Relaxed structures: K2MgH4

Films of K2MgH4 were cut with (001) or (100) faces. Each has the bulk's composition, and bare surfaces. The in-plane lattice was held at the bulk's, and all atoms relaxed.

K2MgH4 (I4/mmm), relaxed in HSE06 (VASP):
{"group": "I4/mmm", "cell": {"a": 4.019, "c": 13.546}, "sites": [["H", "4c", 0, 0.5, 0], ["H", "4e", 0, 0, 0.1475], ["K", "4e", 0, 0, 0.3561], ["Mg", "2a", 0, 0, 0]]}

K2MgH4 (I4/mmm), relaxed in r2SCAN (VASP):
{"group": "I4/mmm", "cell": {"a": 4.004, "c": 13.515}, "sites": [["H", "4c", 0, 0.5, 0], ["H", "4e", 0, 0, 0.1478], ["K", "4e", 0, 0, 0.3558], ["Mg", "2a", 0, 0, 0]]}

K2MgH4 (I4/mmm), relaxed in optB88-vdW (SIESTA):
{"group": "I4/mmm", "cell": {"a": 4.021, "c": 13.438}, "sites": [["H", "4c", 0, 0.5, 0], ["H", "4e", 0, 0, 0.1502], ["K", "4e", 0, 0, 0.3547], ["Mg", "2a", 0, 0, 0]]}

The (001) surface of K2MgH4 (I4/mmm), 13.4 Å film, relaxed in HSE06 (VASP):
14
Lattice="4.0189 0 0 0 4.0189 0 0 0 23.7045" pbc="T T F"
H 2.009 2.009 6.448
K 0 0 6.493
H 2.009 0 8.444
H 0 2.009 8.444
Mg 2.009 2.009 8.442
K 0 0 10.403
H 2.009 2.009 10.447
H 0 0 13.257
K 2.009 2.009 13.301
Mg 0 0 15.262
H 2.009 0 15.26
H 0 2.009 15.26
K 2.009 2.009 17.212
H 0 0 17.257

The (001) surface of K2MgH4 (I4/mmm), 13.4 Å film, relaxed in PBEsol (VASP):
14
Lattice="3.9898 0 0 0 3.9898 0 0 0 23.7045" pbc="T T F"
H 1.995 1.995 6.497
K 0 0 6.557
H 1.995 0 8.491
H 0 1.995 8.491
Mg 1.995 1.995 8.488
K 0 0 10.428
H 1.995 1.995 10.49
H 0 0 13.215
K 1.995 1.995 13.276
Mg 0 0 15.216
H 1.995 0 15.214
H 0 1.995 15.214
K 1.995 1.995 17.148
H 0 0 17.207

The (001) surface of K2MgH4 (I4/mmm), 13.4 Å film, relaxed in r2SCAN (VASP):
14
Lattice="4.004 0 0 0 4.004 0 0 0 23.7045" pbc="T T F"
K 0 0 6.513
H 2.002 2.002 6.471
H 2.002 0 8.465
H 0 2.002 8.465
Mg 2.002 2.002 8.463
K 0 0 10.419
H 2.002 2.002 10.464
H 0 0 13.24
K 2.002 2.002 13.285
Mg 0 0 15.241
H 2.002 0 15.24
H 0 2.002 15.24
H 0 0 17.234
K 2.002 2.002 17.192

The (001) surface of K2MgH4 (I4/mmm), 13.4 Å film, relaxed in optB88-vdW (SIESTA):
14
Lattice="4.0205 0 0 0 4.0205 0 0 0 23.7045" pbc="T T F"
K 0 0 6.541
H 2.01 2.01 6.465
H 2.01 0 8.493
H 0 2.01 8.493
Mg 2.01 2.01 8.487
K 0 0 10.448
H 2.01 2.01 10.508
H 0 0 13.196
K 2.01 2.01 13.256
Mg 0 0 15.217
H 2.01 0 15.212
H 0 2.01 15.212
H 0 0 17.24
K 2.01 2.01 17.163

The (100) surface of K2MgH4 (I4/mmm), 10.0 Å film, relaxed in HSE06 (VASP):
35
Lattice="13.5507 0 0 0 4.0189 0 0 0 20.9795" pbc="T T F"
H 0 0 6.398
H 6.775 0 6.512
K 2.035 2.009 6.516
H 4.814 2.009 6.519
H 8.736 2.009 6.519
K 11.516 2.009 6.516
Mg 6.775 2.009 6.608
Mg 0 0 8.423
H 1.999 0 8.433
K 4.844 0 8.448
K 8.706 0 8.448
H 11.552 0 8.433
H 0 2.009 8.446
H 6.775 2.009 8.538
H 0 0 10.49
H 6.775 0 10.49
K 1.953 2.009 10.49
H 4.75 2.009 10.49
Mg 6.775 2.009 10.49
H 8.801 2.009 10.49
K 11.598 2.009 10.49
H 6.775 2.009 12.441
H 1.999 0 12.546
K 4.844 0 12.531
K 8.706 0 12.531
H 11.552 0 12.546
H 0 2.009 12.533
Mg 0 0 12.556
Mg 6.775 2.009 14.372
H 6.775 0 14.468
K 2.035 2.009 14.464
H 4.814 2.009 14.46
H 8.736 2.009 14.46
K 11.516 2.009 14.464
H 0 0 14.582

The (100) surface of K2MgH4 (I4/mmm), 10.0 Å film, relaxed in PBEsol (VASP):
35
Lattice="13.4174 0 0 0 3.9898 0 0 0 20.9795" pbc="T T F"
H 0 0 6.42
H 6.709 0 6.535
K 2.015 1.995 6.549
K 11.403 1.995 6.549
H 4.744 1.995 6.559
Mg 6.709 1.995 6.619
H 8.674 1.995 6.559
Mg 0 0 8.438
H 1.997 0 8.45
H 11.42 0 8.45
K 4.796 0 8.467
K 8.621 0 8.467
H 0 1.995 8.46
H 6.709 1.995 8.546
H 0 0 10.49
H 6.709 0 10.49
K 1.935 1.995 10.49
H 4.687 1.995 10.49
Mg 6.709 1.995 10.49
H 8.731 1.995 10.49
K 11.482 1.995 10.49
H 6.709 1.995 12.433
Mg 0 0 12.541
H 1.997 0 12.53
K 4.796 0 12.513
K 8.621 0 12.513
H 11.42 0 12.53
H 0 1.995 12.52
H 6.709 0 14.444
K 2.015 1.995 14.431
H 4.744 1.995 14.42
Mg 6.709 1.995 14.36
H 8.674 1.995 14.42
K 11.403 1.995 14.431
H 0 0 14.559

The (100) surface of K2MgH4 (I4/mmm), 10.0 Å film, relaxed in r2SCAN (VASP):
35
Lattice="13.5148 0 0 0 4.004 0 0 0 20.9795" pbc="T T F"
H 0 0 6.405
H 6.757 0 6.527
K 2.032 2.002 6.516
H 4.798 2.002 6.533
H 8.717 2.002 6.533
K 11.483 2.002 6.516
Mg 6.757 2.002 6.621
Mg 0 0 8.428
H 1.996 0 8.438
H 11.519 0 8.438
H 0 2.002 8.448
K 4.824 0 8.46
K 8.691 0 8.46
H 6.757 2.002 8.545
H 0 0 10.49
H 6.757 0 10.49
K 1.949 2.002 10.49
H 4.734 2.002 10.49
Mg 6.757 2.002 10.49
H 8.78 2.002 10.49
K 11.566 2.002 10.49
H 6.757 2.002 12.435
H 1.996 0 12.542
K 4.824 0 12.519
K 8.691 0 12.519
H 11.519 0 12.542
H 0 2.002 12.531
Mg 0 0 12.552
H 4.798 2.002 14.447
Mg 6.757 2.002 14.359
H 8.717 2.002 14.447
H 6.757 0 14.452
K 2.032 2.002 14.464
K 11.483 2.002 14.464
H 0 0 14.575

The (100) surface of K2MgH4 (I4/mmm), 10.0 Å film, relaxed in optB88-vdW (SIESTA):
35
Lattice="13.4387 0 0 0 4.0205 0 0 0 20.9795" pbc="T T F"
H 0 0 6.372
H 6.719 0 6.483
K 2.027 2.01 6.514
H 4.742 2.01 6.516
H 8.696 2.01 6.516
K 11.412 2.01 6.514
Mg 6.719 2.01 6.582
Mg 0 0 8.418
H 2.015 0 8.437
H 11.424 0 8.437
H 0 2.01 8.446
K 4.784 0 8.457
K 8.655 0 8.457
H 6.719 2.01 8.53
H 0 0 10.49
H 6.719 0 10.49
K 1.949 2.01 10.49
H 4.676 2.01 10.49
Mg 6.719 2.01 10.49
H 8.763 2.01 10.49
K 11.489 2.01 10.49
H 6.719 2.01 12.449
H 2.015 0 12.543
K 4.784 0 12.523
K 8.655 0 12.523
H 11.424 0 12.543
H 0 2.01 12.534
Mg 0 0 12.561
Mg 6.719 2.01 14.398
H 6.719 0 14.497
K 2.027 2.01 14.466
H 4.742 2.01 14.464
H 8.696 2.01 14.464
K 11.412 2.01 14.466
H 0 0 14.607
